Relaxed structures: Ti3IrCo2

In Ti3IrCo2, every Ti atom was replaced by Zr or Hf. Each began in the structure of Ti3IrCo2, and the atoms and the lattice relaxed within its symmetry.

Zr3IrCo2 (P-3m1), held on the lattice of Ti3IrCo2, spin-polarized, relaxed in PBEsol (VASP):
{"group": "P-3m1", "cell": {"a": 4.237, "c": 10.37}, "sites": [["Co", "1a", 0, 0, 0], ["Co", "1b", 0, 0, 0.5], ["Co", "2d", "1/3", "2/3", 0.8272], ["Ir", "2d", "1/3", "2/3", 0.3302], ["Zr", "2c", 0, 0, 0.2364], ["Zr", "2d", "1/3", "2/3", 0.0721], ["Zr", "2d", "1/3", "2/3", 0.5845]]}
